Relaxed structures: InAlSb2

In strained InAlSb2, one Al atom in 9 was replaced by Ga or Ge. All runs used one cell of 36 atoms, in which the atoms and the lattice normal to the strained plane relaxed.

InAlSb2 (P3m1), under -1% of biaxial strain in the (0001) plane, relaxed in PBEsol (VASP):
{"group": "P3m1", "cell": {"a": 4.425, "c": 7.394}, "sites": [["Al", "1a", 0, 0, 0.5003], ["In", "1c", "2/3", "1/3", 0.9956], ["Sb", "1a", 0, 0, 0.1393], ["Sb", "1c", "2/3", "1/3", 0.6146]]}

InAlSb2 (P3m1), under -1% of biaxial strain in the (0001) plane, relaxed in revTPSS (VASP):
{"group": "P3m1", "cell": {"a": 4.425, "c": 7.428}, "sites": [["Al", "1a", 0, 0, 0.5001], ["In", "1c", "2/3", "1/3", 0.995], ["Sb", "1a", 0, 0, 0.1405], ["Sb", "1c", "2/3", "1/3", 0.6143]]}

Ga substituting for Al in InAlSb2 (P3m1), under -1% of biaxial strain in the (0001) plane, 1 in 9, relaxed in PBEsol (VASP):
{"group": "R3m", "cell": {"a": 13.275, "c": 22.175}, "sites": [["Al", "3a", 0, 0, 0.5002], ["Al", "3a", 0, 0, 0.8335], ["Al", "18c", 0.0003, 0.3335, 0.8334], ["Ga", "3a", 0, 0, 0.1664], ["In", "9b", 0.1109, 0.2218, 0.3317], ["In", "9b", 0.111, 0.5555, 0.6655], ["In", "9b", 0.1111, 0.2222, 0.6652], ["Sb", "3a", 0, 0, 0.0466], ["Sb", "3a", 0, 0, 0.3799], ["Sb", "3a", 0, 0, 0.7131], ["Sb", "9b", 0.1105, 0.221, 0.2046], ["Sb", "9b", 0.1111, 0.2221, 0.8717], ["Sb", "9b", 0.1111, 0.5556, 0.2049], ["Sb", "18c", 0.0003, 0.3333, 0.3797]]}

Ge substituting for Al in InAlSb2 (P3m1), under -1% of biaxial strain in the (0001) plane, 1 in 9, spin-polarized, relaxed in PBEsol (VASP):
{"group": "R3m", "cell": {"a": 13.275, "c": 22.22}, "sites": [["Al", "3a", 0, 0, 0.4996], ["Al", "3a", 0, 0, 0.8339], ["Al", "18c", 0.001, 0.3337, 0.4999], ["Ge", "3a", 0, 0, 0.1673], ["In", "9b", 0.1101, 0.5551, 0.6654], ["In", "9b", 0.1105, 0.5552, 0.9987], ["In", "9b", 0.1108, 0.2215, 0.6649], ["Sb", "3a", 0, 0, 0.0452], ["Sb", "3a", 0, 0, 0.3792], ["Sb", "3a", 0, 0, 0.7135], ["Sb", "9b", 0.1065, 0.5533, 0.8719], ["Sb", "9b", 0.1109, 0.2218, 0.5382], ["Sb", "9b", 0.111, 0.5555, 0.5384], ["Sb", "18c", 0.0003, 0.334, 0.3798]]}

Ge substituting for Al in InAlSb2 (P3m1), under -1% of biaxial strain in the (0001) plane, 1 in 9, spin-polarized, relaxed in revTPSS (VASP):
{"group": "R3m", "cell": {"a": 13.275, "c": 22.305}, "sites": [["Al", "3a", 0, 0, 0.4994], ["Al", "3a", 0, 0, 0.8339], ["Al", "18c", 0.0011, 0.3337, 0.4998], ["Ge", "3a", 0, 0, 0.1675], ["In", "9b", 0.1102, 0.5551, 0.6651], ["In", "9b", 0.1103, 0.5551, 0.9986], ["In", "9b", 0.1108, 0.2215, 0.6647], ["Sb", "3a", 0, 0, 0.0458], ["Sb", "3a", 0, 0, 0.3795], ["Sb", "3a", 0, 0, 0.714], ["Sb", "9b", 0.106, 0.553, 0.8718], ["Sb", "9b", 0.1109, 0.2218, 0.538], ["Sb", "9b", 0.111, 0.5555, 0.5383], ["Sb", "18c", 0.0002, 0.334, 0.3802]]}
